Monoclinic In2PbGeI4Br2 from first principles

In2PbGeI4Br2 was derived from InSnI3 (C2/m) by replacing 33.3% of the I by Br in an ordered pattern, then replacing Sn by Ge, then replacing 50% of the Ge by Pb in an ordered pattern.

r2SCAN: meta-GGA DFT (our DFT code), gave the structure
HISS: hybrid DFT (our DFT code), relaxed for itself

Computing times, on virtual CPUs of a shared AMD EPYC server
Method | k-points | One run
r2SCAN (our DFT code) | 7×7×3 | 1.9 min on 2 CPUs
r2SCAN+rVV10 (our DFT code) | 7×7×3 | 59 s on 2 CPUs
HISS (our DFT code) | 4×4×2 | 2.6 min on 2 CPUs
One run is the wall time to compute the 10-atom cell from scratch, at fixed geometry with those k-points, plus any analysis of its bands, orbitals and charges, which differs between methods. Semilocal runs correct the energies, forces and stresses of HISS (our DFT code) for a coarse k-mesh, and a single run's time leaves them out.

Spin-orbit coupling is left out of the properties listed below, though the crystal holds I and Pb. The formation energy's elemental references include the Br2 molecule and the I2 molecule. HISS is a doubly range-separated hybrid on PBE, with exact exchange only at middle range.

The crystal is monoclinic (Cm). Its primitive cell in fractional coordinates:
a, b, c = 7.878, 7.878, 11.995 Å; α, β, γ = 103.48°, 103.48°, 32.97°
In 0.9878 0.9878 0.3672
In 0.0053 0.0053 0.6511
Pb 0.2331 0.2331 0.1625
Ge 0.7604 0.7604 0.8253
Br 0.1482 0.1482 0.8825
Br 0.3493 0.3493 0.3942
I 0.8691 0.8691 0.1007
I 0.6596 0.6596 0.5983
I 0.3836 0.3836 0.7907
I 0.6035 0.6035 0.2277

Property | Method and value
Band gap (eV) | r2SCAN gives 1.57, HISS gives 2.10
Formation energy (eV/atom) | r2SCAN gives −0.724
Volume per atom (Å³) | r2SCAN gives 39.30, HISS gives 39.88
Harmonic-mean electron mass (m_e) | r2SCAN gives 0.494, HISS gives 0.446

In r2SCAN the valence edge is mainly In s and I p. Local-orbital LDA in the program CP2K disagrees on the volume per atom, giving 34.80 Å³. VdW-DF3-opt1 in the program Quantum ESPRESSO disagrees on the volume per atom, giving 36.23 Å³. Local-orbital BLYP in the program SIESTA has no result, as it relaxes the crystal to another structure. The hybrid HSE06 in our DFT code has no result, as it relaxes the crystal to another structure.

At 0 K, r2SCAN finds it unstable, with imaginary vibration at the zone centre (down to 69i cm⁻¹). Its r2SCAN energy of mixing from InGeI2Br and InPbI2Br in the Cm structure is +7 meV/atom.